Relaxed structures from a DFT study of F on P's site in AlP (F-43m); F relaxed off the site

They can include metastable forms, forms that only their symmetry keeps from distorting, and reference structures, such as a clean host or a free molecule. Many lattices were held, and may come from another functional.

A supercell with the defect (32 Al, 1 F and 31 P atoms, charge +2), relaxed in r2SCAN:
64
Lattice="0 10.945 0 -10.945 0 0 0 0 10.945" pbc="T T T"
Al -2.729 2.706 0
Al -10.932 5.525 0.012
Al -5.444 10.938 0.008
Al -10.846 10.833 0.098
P -1.393 4.141 1.34
P -6.846 9.566 1.331
F -9.577 0.543 1.369
P -4.104 1.368 1.369
P -6.816 4.141 1.398
P -9.577 6.871 1.369
P -4.104 6.87 1.369
P -1.363 9.566 1.408
Al -8.306 10.833 2.638
Al -5.478 2.706 2.736
Al -8.22 5.525 2.724
Al -5.482 8.221 2.743
Al -2.763 10.938 2.728
Al -2.784 5.495 2.753
Al -0.031 8.172 2.768
Al -0.32 3.064 3.057
P -6.952 1.339 3.994
P -1.391 1.338 4.128
P -9.548 4.141 4.13
P -4.125 4.083 4.105
P -6.841 6.844 4.105
P -1.395 6.818 4.132
P -9.615 9.566 4.1
P -4.114 9.582 4.106
Al -5.517 0.003 5.427
Al -8.208 2.706 5.466
Al -2.769 2.741 5.506
Al -5.473 5.474 5.471
Al -0.016 5.495 5.521
Al -8.201 8.221 5.462
Al -2.75 8.217 5.487
Al -10.936 10.938 5.5
P -4.105 1.332 6.842
P -9.577 1.368 6.841
P -6.841 4.083 6.821
P -4.104 6.832 6.842
P -9.577 6.87 6.841
P -6.84 9.582 6.832
P -1.368 4.083 6.862
P -1.369 9.582 6.851
Al -10.944 2.706 8.215
Al -5.438 2.741 8.175
Al -8.191 5.495 8.16
Al -2.734 5.474 8.21
Al -5.457 8.217 8.194
Al -0.006 8.221 8.219
Al -8.216 10.938 8.181
Al -2.69 0.003 8.254
P -6.818 1.338 9.555
P -9.606 4.141 9.553
P -4.084 4.083 9.578
P -6.814 6.818 9.551
P -1.368 6.844 9.578
P -9.538 9.566 9.583
P -4.095 9.582 9.577
P -1.257 1.339 9.689
Al -7.887 3.064 10.624
Al -5.423 5.495 10.928
Al -8.176 8.172 10.913
Al -2.725 8.221 10.938

A supercell with the defect (108 Al, 1 F and 107 P atoms, charge +2), relaxed in r2SCAN:
216
Lattice="0 16.4175 0 -16.4175 0 0 0 0 16.4175" pbc="T T T"
Al -2.741 2.706 0.008
Al -16.405 5.537 0.012
Al -5.469 10.951 -0.001
Al -2.735 13.674 0
Al -10.91 16.406 0.009
Al -5.478 16.412 -0.001
Al -16.321 16.293 0.096
P -1.392 4.146 1.341
P -12.318 15.03 1.328
F -15.049 0.531 1.368
P -9.566 1.367 1.363
P -4.115 1.367 1.374
P -12.289 4.146 1.395
P -6.84 4.103 1.368
P -15.049 6.885 1.368
P -9.561 6.855 1.376
P -4.12 6.855 1.36
P -12.305 9.581 1.368
P -6.84 9.586 1.368
P -1.376 9.581 1.369
P -15.049 12.303 1.368
P -9.579 12.317 1.363
P -4.102 12.317 1.374
P -6.841 15.048 1.368
P -1.363 15.03 1.41
Al -13.777 16.293 2.64
Al -10.94 2.706 2.729
Al -5.484 2.737 2.742
Al -13.693 5.537 2.724
Al -8.212 5.463 2.738
Al -10.94 8.22 2.739
Al -5.49 8.213 2.743
Al -0.013 8.235 2.749
Al -13.679 10.939 2.738
Al -2.754 10.934 2.741
Al -8.211 10.951 2.737
Al -10.945 13.673 2.737
Al -5.478 13.678 2.739
Al -8.203 16.411 2.738
Al -2.771 16.406 2.728
Al -2.779 5.519 2.754
Al -0.022 13.621 2.759
Al -0.331 3.072 3.067
P -12.437 1.348 3.98
P -1.394 1.338 4.131
P -6.845 1.367 4.106
P -15.022 4.146 4.128
P -9.595 4.089 4.096
P -4.109 4.106 4.107
P -12.31 6.846 4.108
P -6.851 6.833 4.106
P -1.375 6.852 4.111
P -15.05 9.581 4.112
P -9.576 9.582 4.106
P -4.119 9.572 4.111
P -12.318 12.314 4.1
P -6.848 12.319 4.107
P -1.388 12.284 4.125
P -15.091 15.03 4.1
P -4.109 15.045 4.112
P -9.592 15.056 4.093
Al -11.003 0 5.414
Al -13.689 2.706 5.477
Al -8.22 2.73 5.471
Al -2.776 2.748 5.513
Al -10.946 5.466 5.471
Al -5.485 5.475 5.482
Al -0.018 5.519 5.515
Al -13.678 8.219 5.477
Al -8.213 8.209 5.475
Al -2.752 8.217 5.488
Al -10.944 10.949 5.474
Al -5.483 10.948 5.478
Al -0.005 10.934 5.49
Al -13.681 13.674 5.472
Al -8.219 13.688 5.472
Al -2.745 13.672 5.482
Al -16.409 16.406 5.508
Al -5.483 16.414 5.475
P -9.616 1.357 6.801
P -12.322 4.088 6.822
P -6.85 4.096 6.84
P -1.371 4.106 6.846
P -9.582 6.834 6.836
P -4.111 6.836 6.847
P -12.311 9.582 6.841
P -6.846 9.575 6.842
P -15.055 12.317 6.838
P -9.58 12.317 6.838
P -4.112 12.313 6.849
P -1.376 15.045 6.845
P -12.326 15.056 6.826
P -6.848 15.05 6.84
P -15.055 1.367 6.851
P -4.118 1.357 6.854
P -15.041 6.855 6.856
P -1.375 9.572 6.855
Al -8.225 0.003 8.192
Al -10.946 2.73 8.198
Al -5.482 2.738 8.218
Al -0.006 2.737 8.221
Al -13.679 5.463 8.205
Al -8.21 5.473 8.207
Al -2.746 5.475 8.221
Al -10.942 8.209 8.204
Al -5.477 8.211 8.214
Al -0.006 8.213 8.227
Al -8.21 10.948 8.208
Al -2.742 10.948 8.22
Al -13.68 10.951 8.206
Al -10.946 13.688 8.199
Al -5.478 13.685 8.214
Al -0.002 13.678 8.214
Al -13.68 16.412 8.215
Al -2.739 16.414 8.22
P -12.312 1.367 9.573
P -6.841 1.358 9.577
P -1.37 1.367 9.581
P -15.049 4.103 9.577
P -9.578 4.096 9.568
P -4.103 4.096 9.586
P -12.311 6.833 9.567
P -6.841 6.836 9.577
P -1.37 6.833 9.587
P -15.049 9.586 9.577
P -9.575 9.575 9.572
P -4.106 9.575 9.582
P -12.311 12.319 9.57
P -6.841 12.313 9.577
P -1.37 12.319 9.584
P -15.05 15.048 9.577
P -9.578 15.05 9.57
P -4.104 15.05 9.585
Al -13.675 2.738 10.933
Al -8.199 2.738 10.935
Al -10.935 5.475 10.932
Al -5.471 5.473 10.946
Al -0.002 5.463 10.949
Al -13.674 8.213 10.927
Al -8.203 8.211 10.94
Al -2.738 8.209 10.949
Al -10.939 10.949 10.934
Al -5.471 10.948 10.946
Al 0 10.951 10.948
Al -13.679 13.678 10.94
Al -8.203 13.685 10.94
Al -10.942 16.414 10.935
Al -0.001 16.411 10.94
Al -5.456 0.003 10.962
Al -2.735 2.73 10.956
Al -2.735 13.688 10.955
P -15.044 1.367 12.303
P -9.564 1.358 12.3
P -12.31 4.106 12.308
P -6.831 4.096 12.314
P -1.359 4.089 12.332
P -9.57 6.836 12.306
P -4.099 6.834 12.318
P -15.057 6.855 12.298
P -12.306 9.573 12.299
P -6.836 9.575 12.312
P -1.37 9.582 12.313
P -15.044 12.317 12.316
P -9.569 12.313 12.306
P -4.102 12.317 12.316
P -12.306 15.046 12.309
P -6.833 15.05 12.314
P -1.356 15.056 12.329
P -4.065 1.357 12.353
Al -10.905 2.748 13.641
Al -13.663 5.519 13.638
Al -13.69 16.406 13.646
Al -2.678 0 13.74
Al -16.41 2.706 13.677
Al -5.461 2.73 13.683
Al -8.196 5.475 13.671
Al -2.734 5.466 13.683
Al -10.929 8.217 13.665
Al -5.468 8.209 13.679
Al -0.002 8.22 13.676
Al -13.676 10.934 13.664
Al -8.198 10.949 13.675
Al -2.737 10.949 13.68
Al -10.936 13.673 13.672
Al -5.462 13.688 13.682
Al 0 13.673 13.682
Al -8.198 16.414 13.679
P -12.287 1.339 15.024
P -6.836 1.367 15.048
P -15.076 4.146 15.026
P -9.572 4.106 15.047
P -6.83 6.833 15.048
P -1.371 6.846 15.046
P -12.306 6.853 15.043
P -15.049 9.581 15.042
P -9.562 9.573 15.043
P -4.105 9.582 15.048
P -12.293 12.284 15.029
P -6.833 12.319 15.048
P -9.573 15.046 15.042
P -4.086 4.088 15.058
P -1.364 12.314 15.054
P -15.009 15.03 15.054
P -4.089 15.056 15.062
P -1.244 1.348 15.174
Al -13.35 3.072 16.087
Al -8.197 2.738 16.412
Al -10.902 5.519 16.399
Al -5.468 5.463 16.415
Al -13.668 8.236 16.404
Al -8.19 8.213 16.411
Al -2.741 8.219 16.415
Al -10.927 10.934 16.412
Al -0.001 10.939 16.416
Al -13.659 13.621 16.396
Al -8.204 13.678 16.415

A supercell with the defect (32 Al, 1 F and 31 P atoms, charge +2), relaxed in HSE06 with r2SCAN's correction to the forces for the k-mesh:
64
Lattice="0 10.9393 0 -10.9393 0 0 0 0 10.9393" pbc="T T T"
Al -2.727 2.704 0
Al -10.925 5.523 0.013
Al -5.44 10.932 0.008
Al -10.843 10.823 0.095
P -1.394 4.141 1.338
P -6.84 9.559 1.328
F -9.572 0.546 1.368
P -4.102 1.368 1.368
P -6.811 4.141 1.398
P -9.572 6.869 1.368
P -4.102 6.868 1.368
P -1.365 9.559 1.408
Al -8.299 10.823 2.639
Al -5.475 2.704 2.735
Al -8.217 5.523 2.721
Al -5.479 8.217 2.742
Al -2.763 10.932 2.727
Al -2.785 5.493 2.75
Al -0.032 8.167 2.768
Al -0.33 3.07 3.065
P -6.948 1.337 3.992
P -1.394 1.336 4.13
P -9.542 4.141 4.13
P -4.123 4.081 4.103
P -6.837 6.84 4.103
P -1.395 6.812 4.131
P -9.611 9.559 4.1
P -4.112 9.576 4.105
Al -5.514 0.003 5.425
Al -8.203 2.704 5.463
Al -2.769 2.739 5.505
Al -5.47 5.471 5.469
Al -0.015 5.493 5.52
Al -8.196 8.216 5.459
Al -2.749 8.212 5.484
Al -10.93 10.932 5.498
P -4.102 1.331 6.838
P -9.572 1.368 6.838
P -6.838 4.081 6.817
P -4.102 6.828 6.838
P -9.572 6.868 6.838
P -6.836 9.576 6.828
P -1.369 9.576 6.847
P -1.367 4.081 6.859
Al -2.689 0.003 8.249
Al -5.434 2.739 8.169
Al 0.001 2.704 8.211
Al -8.188 5.493 8.154
Al -2.733 5.471 8.205
Al -5.454 8.212 8.19
Al -0.007 8.217 8.214
Al -8.211 10.932 8.176
P -6.81 1.337 9.546
P -9.602 4.141 9.546
P -6.81 6.812 9.546
P -4.082 4.081 9.573
P -1.367 6.84 9.573
P -9.532 9.559 9.576
P -4.093 9.576 9.571
P -1.257 1.337 9.684
Al -7.873 3.07 10.609
Al -5.418 5.493 10.924
Al -8.17 8.167 10.906
Al -2.724 8.217 10.932

A supercell with the defect (32 Al, 1 F and 31 P atoms, charge +2), relaxed in PBEsol with r2SCAN's correction to the forces for the k-mesh:
64
Lattice="0 10.9427 0 -10.9427 0 0 0 0 10.9427" pbc="T T T"
Al -10.928 5.529 0.013
Al -5.44 10.935 0.009
Al -10.841 10.833 0.1
P -1.396 4.144 1.333
P -6.843 9.563 1.329
F -9.575 0.565 1.369
P -4.104 1.369 1.369
P -6.811 4.144 1.404
P -9.575 6.877 1.368
P -4.103 6.873 1.368
P -1.364 9.563 1.409
Al -8.307 10.833 2.635
Al -5.477 2.703 2.739
Al -8.22 5.529 2.721
Al -2.785 5.492 2.75
Al -5.482 8.22 2.744
Al -2.765 10.934 2.727
Al -0.035 8.168 2.771
Al -0.328 3.07 3.065
P -6.952 1.335 3.992
P -1.395 1.33 4.132
P -9.539 4.144 4.132
P -4.124 4.081 4.104
P -6.838 6.841 4.106
P -1.397 6.811 4.133
P -9.615 9.563 4.101
P -4.113 9.579 4.108
Al -5.518 0.005 5.425
Al -8.204 2.703 5.465
Al -2.768 2.738 5.504
Al -5.471 5.471 5.471
Al -0.013 5.492 5.522
Al -8.197 8.221 5.459
Al -2.75 8.214 5.486
Al -10.933 10.934 5.502
P -4.104 1.328 6.84
P -9.575 1.369 6.84
P -6.839 4.081 6.82
P -4.104 6.83 6.84
P -9.574 6.873 6.84
P -6.836 9.579 6.831
P -1.371 9.579 6.85
P -1.368 4.081 6.86
Al -5.438 2.738 8.174
Al -0.002 2.703 8.213
Al -8.191 5.492 8.156
Al -2.734 5.471 8.207
Al -5.456 8.214 8.192
Al -0.008 8.22 8.218
Al -8.215 10.935 8.177
Al -2.688 0.005 8.254
P -6.813 1.331 9.549
P -9.61 4.144 9.547
P -6.81 6.811 9.547
P -4.083 4.081 9.576
P -1.369 6.841 9.574
P -9.535 9.563 9.579
P -4.094 9.579 9.573
P -1.255 1.335 9.689
Al -7.878 3.069 10.615
Al -2.728 2.704 10.94
Al -5.42 5.492 10.927
Al -8.171 8.168 10.907
Al -2.723 8.221 10.933
